Computed properties of TaNb4CN4 (P-6m2)

The starting structure is that of NbN (P-6m2), with 1/5 of the Nb replaced by Ta and 1/5 of the N replaced by C in one ordered arrangement.

Structure relaxed by PBE in the program GPAW. Relaxed separately: the machine-learned potential PET-OMAD-S.

Computing times, on virtual CPUs of a shared server
Method | k-points | One run
PBE (GPAW) | 12×12×2 | 2.1 min on 6 CPUs
r2SCAN (VASP) | 12×12×2 | not given
PET-OMAD-S | n/a | under 1 s on 1 CPU
One run is the wall time to compute the 10-atom cell from scratch, at fixed geometry with those k-points, plus any analysis of its bands, orbitals and charges, which differs between methods.

The density of states is a broadened average over interpolated bands, and can be 20% or more from the value at the Fermi level itself. The formation energy's elemental references include diamond-cubic C.

data_TaNb4CN4
_symmetry_space_group_name_H-M 'P-6m2'
_symmetry_Int_Tables_number 187
_cell_length_a 2.972
_cell_length_b 2.972
_cell_length_c 14.373
_cell_angle_alpha 90
_cell_angle_beta 90
_cell_angle_gamma 120
loop_
_atom_site_label
_atom_site_fract_x
_atom_site_fract_y
_atom_site_fract_z
C1 0.6667 0.3333 0
N1 0.6667 0.3333 0.2024
N2 0.6667 0.3333 0.4005
Nb1 0 0 0.099
Nb2 0 0 0.2995
Ta1 0 0 0.5

Method | Formation energy (eV/atom) | Volume per atom (Å³) | Bulk modulus (GPa) | Density of states at E_F (states/eV per atom)
PBE | −0.994 | 11.00 | n/a | 0.30
PET-OMAD-S | −1.156 | 10.78 | 293 | n/a

It has no band gap in PBE, and the states at the Fermi level are mainly Nb d.

At 0 K, PET-OMAD-S finds no imaginary vibration in a supercell of 40 atoms.